Computed properties of HgBiS2 (P3m1)

This crystal was modelled from AuBiS2 (P3m1; itself made from MgTe by substitution) by replacing Au by Hg.

The geometry is from PBEsol (VASP, 450 eV cutoff) under symmetry constraints. Values from the machine-learned potential PET-OMAD-S follow a separate relaxation.

Computing times, on virtual CPUs of a shared server
Method | k-points | One run
PBEsol (VASP) | 11×11×6 | 66 s on 1 CPU
r2SCAN (VASP) | 11×11×6 | 5.8 min on 1 CPU
PET-OMAD-S | n/a | under 1 s on 1 CPU
One run is the wall time to compute the 4-atom cell from scratch, at fixed geometry with those k-points, plus any analysis of its bands, orbitals and charges, which differs between methods.

The cell's proportions changed by 22% as it relaxed. A machine-learned potential finds that this structure, once disturbed, distorts and gains at least 106 meV per atom. The density of states is a broadened average over interpolated bands, and can be 20% or more from the value at the Fermi level itself. The formation energy's elemental references include the S8 molecule. The Fermi velocity is from interpolated bands, which at times puts it 10 to 20% too low.

The crystal is trigonal (P3m1). Its primitive cell in POSCAR format:
HgBiS2
1.0
3.9717 0 0
-1.9859 3.4396 0
0 0 8.0218
S Hg Bi
2 1 1
Direct
0.3333 0.6667 0.3243
0.6667 0.3333 0.8728
0.3333 0.6667 0.0121
0.6667 0.3333 0.5308

Property | PBEsol | PET-OMAD-S
Formation energy (eV/atom) | −0.021 | −0.023
Volume per atom (Å³) | 27.40 | 27.31
Density of states at E_F (states/eV per atom) | 0.54 | n/a
Highest phonon at Γ (cm⁻¹) | n/a | 277
Mean Fermi velocity (10⁵ m/s) | 3.3 | n/a

It has no band gap in PBEsol, and the states at the Fermi level are mainly S p and Bi p. Local-orbital PBE in the program SIESTA disagrees on the volume per atom, giving 29.53 Å³.

At 0 K, local-orbital PBE in the program SIESTA finds a vibration that is very soft or unstable.